Computed properties of MnSn2TaO8 (Imm2)

This crystal was derived from MnSn2TaO8 (Cmmm) by rearranging the Mn and Sn atoms into a pattern of space group Imm2.

Our DFT code relaxed the cell in r2SCAN, with our DFT code's soft PAW datasets, plane waves to 500 eV, Gaussian smearing of 0.1 eV. A copy was also relaxed with the machine-learned potential MACE-MPA-0.

Computing times, on virtual CPUs of a shared AMD EPYC server
Method | k-points | One run
r2SCAN (our DFT code) | 6×6×6 | 4.2 min on 2 CPUs
r2SCAN (VASP) | 6×6×6 | not given
r2SCAN (our DFT code, second run) | 6×6×6 | 3.3 min on 2 CPUs
HSE06 (our DFT code) | 6×6×6 | 2.7 min on 16 CPUs
HSE12 (our DFT code) | 3×3×3 | 1.8 min on 4 CPUs
MACE-MPA-0 | n/a | under 1 s on 1 CPU
One run is the wall time to compute the 24-atom cell from scratch, at fixed geometry with those k-points, plus any analysis of its bands, orbitals and charges, which differs between methods.

r2SCAN often misses the gap of magnetic compounds like this one. The formation energy's elemental references include antiferromagnetic fcc Mn. The density of states is a broadened average over interpolated bands, and can be 20% or more from the value at the Fermi level itself. Bulk MnSn2TaO8 (Imm2 order) was computed with parallel spins. At its relaxed geometry under PBEsol, one antiparallel start ends about 30 meV per magnetic atom higher, and no other order was tried.

data_MnSn2TaO8
_symmetry_space_group_name_H-M 'Imm2'
_symmetry_Int_Tables_number 44
_cell_length_a 6.624
_cell_length_b 6.755
_cell_length_c 12.476
_cell_angle_alpha 90
_cell_angle_beta 90
_cell_angle_gamma 90
loop_
_atom_site_label
_atom_site_fract_x
_atom_site_fract_y
_atom_site_fract_z
O1 0.2991 0 0.0012
O2 0.3096 0 0.4919
O3 0.3019 0 0.7487
O4 0.3043 0 0.256
O5 0 0.1931 0.3701
O6 0 0.1941 0.87
O7 0 0.1951 0.133
O8 0 0.1914 0.6288
Mn1 0 0 0.9983
Sn1 0 0 0.4995
Sn2 0 0.5 0.3771
Mn2 0.5 0 0.3732
Sn3 0 0.5 0.1202
Sn4 0.5 0 0.1263
Ta1 0 0 0.7606
Ta2 0 0 0.2453

Method | Formation energy (eV/atom) | Spin moment per atom (μB) | Volume per atom (Å³) | Density of states within 0.4 eV of E_F (states/eV per atom)
r2SCAN | −2.241 | 0.33 | 11.63 | 0.12
MACE-MPA-0 | n/a | n/a | 12.11 | n/a

It has no band gap in r2SCAN, and the states at the Fermi level are mainly Mn d and O p. PBEsol+DMFT in the program w2dynamics has no result, as it moved more charge than its fixed density allows.

At 0 K, PBEsol in our DFT code finds it unstable, with imaginary vibration at the zone centre (down to 172i cm⁻¹).